Relaxed structures: Co2NiAg

A uniaxial stress strained Co2NiAg along [0001]. Positive strain is tensile. The atoms and the rest of the lattice relaxed, so that the only stress is the imposed one.

Co2NiAg (P3m1), -1% uniaxial strain along [0001], spin-polarized, relaxed in PBEsol (VASP):
{"group": "P3m1", "cell": {"a": 2.581, "c": 16.667}, "sites": [["Ag", "1c", "2/3", "1/3", 0.0522], ["Ag", "1c", "2/3", "1/3", 0.3234], ["Co", "1a", 0, 0, 0.1878], ["Co", "1a", 0, 0, 0.4602], ["Co", "1a", 0, 0, 0.9156], ["Co", "1c", "2/3", "1/3", 0.5712], ["Ni", "1a", 0, 0, 0.6863], ["Ni", "1c", "2/3", "1/3", 0.8033]]}

Co2NiAg (P3m1), -0.5% uniaxial strain along [0001], spin-polarized, relaxed in PBEsol (VASP):
{"group": "P3m1", "cell": {"a": 2.578, "c": 16.751}, "sites": [["Ag", "1c", "2/3", "1/3", 0.0521], ["Ag", "1c", "2/3", "1/3", 0.3235], ["Co", "1a", 0, 0, 0.1878], ["Co", "1a", 0, 0, 0.4604], ["Co", "1a", 0, 0, 0.9154], ["Co", "1c", "2/3", "1/3", 0.5713], ["Ni", "1a", 0, 0, 0.6863], ["Ni", "1c", "2/3", "1/3", 0.8033]]}

Co2NiAg (P3m1), +0.5% uniaxial strain along [0001], spin-polarized, relaxed in PBEsol (VASP):
{"group": "P3m1", "cell": {"a": 2.573, "c": 16.919}, "sites": [["Ag", "1c", "2/3", "1/3", 0.052], ["Ag", "1c", "2/3", "1/3", 0.3237], ["Co", "1a", 0, 0, 0.1878], ["Co", "1a", 0, 0, 0.4608], ["Co", "1a", 0, 0, 0.915], ["Co", "1c", "2/3", "1/3", 0.5713], ["Ni", "1a", 0, 0, 0.6862], ["Ni", "1c", "2/3", "1/3", 0.8031]]}

Co2NiAg (P3m1), +1% uniaxial strain along [0001], spin-polarized, relaxed in PBEsol (VASP):
{"group": "P3m1", "cell": {"a": 2.57, "c": 17.004}, "sites": [["Ag", "1c", "2/3", "1/3", 0.0519], ["Ag", "1c", "2/3", "1/3", 0.3238], ["Co", "1a", 0, 0, 0.1878], ["Co", "1a", 0, 0, 0.461], ["Co", "1a", 0, 0, 0.9148], ["Co", "1c", "2/3", "1/3", 0.5714], ["Ni", "1a", 0, 0, 0.6861], ["Ni", "1c", "2/3", "1/3", 0.8031]]}

Co2NiAg (P3m1), +1% uniaxial strain along [0001], other dimensions held, spin-polarized, relaxed in PBEsol (VASP):
{"group": "P3m1", "cell": {"a": 2.575, "c": 17.004}, "sites": [["Ag", "1c", "2/3", "1/3", 0.0519], ["Ag", "1c", "2/3", "1/3", 0.3239], ["Co", "1a", 0, 0, 0.1878], ["Co", "1a", 0, 0, 0.4611], ["Co", "1a", 0, 0, 0.9147], ["Co", "1c", "2/3", "1/3", 0.5714], ["Ni", "1a", 0, 0, 0.6861], ["Ni", "1c", "2/3", "1/3", 0.803]]}
